Relaxed structures: CaCoNiAs2

Biaxial strain was applied to CaCoNiAs2 in the (110) plane. Positive strain is tensile. The atoms and the rest of the lattice relaxed, so that the only stress is the imposed one.

CaCoNiAs2 (I-4m2), -2% biaxial strain in the (110) plane, spin-polarized, relaxed in PBEsol (VASP):
{"group": "F222", "cell": {"a": 5.527, "b": 5.802, "c": 9.815}, "sites": [["As", "8g", 0, 0, 0.3677], ["Ca", "4a", 0, 0, 0], ["Co", "4d", 0.25, 0.25, 0.75], ["Ni", "4c", 0.25, 0.25, 0.25]]}

CaCoNiAs2 (I-4m2), -1% biaxial strain in the (110) plane, spin-polarized, relaxed in PBEsol (VASP):
{"group": "F222", "cell": {"a": 5.584, "b": 5.719, "c": 9.915}, "sites": [["As", "8g", 0, 0, 0.368], ["Ca", "4a", 0, 0, 0], ["Co", "4d", 0.25, 0.25, 0.75], ["Ni", "4c", 0.25, 0.25, 0.25]]}

CaCoNiAs2 (I-4m2), +1% biaxial strain in the (110) plane, spin-polarized, relaxed in PBEsol (VASP):
{"group": "F222", "cell": {"a": 5.571, "b": 5.697, "c": 10.116}, "sites": [["As", "8g", 0, 0, 0.3679], ["Ca", "4a", 0, 0, 0], ["Co", "4c", 0.25, 0.25, 0.25], ["Ni", "4d", 0.25, 0.25, 0.75]]}

CaCoNiAs2 (I-4m2), +2% biaxial strain in the (110) plane, spin-polarized, relaxed in PBEsol (VASP):
{"group": "F222", "cell": {"a": 5.516, "b": 5.753, "c": 10.216}, "sites": [["As", "8g", 0, 0, 0.3672], ["Ca", "4a", 0, 0, 0], ["Co", "4c", 0.25, 0.25, 0.25], ["Ni", "4d", 0.25, 0.25, 0.75]]}

CaCoNiAs2 (I-4m2), +2% biaxial strain in the (110) plane, other dimensions held, spin-polarized, relaxed in PBEsol (VASP):
{"group": "F222", "cell": {"a": 5.64, "b": 5.753, "c": 10.216}, "sites": [["As", "8g", 0, 0, 0.3657], ["Ca", "4a", 0, 0, 0], ["Co", "4c", 0.25, 0.25, 0.25], ["Ni", "4d", 0.25, 0.25, 0.75]]}
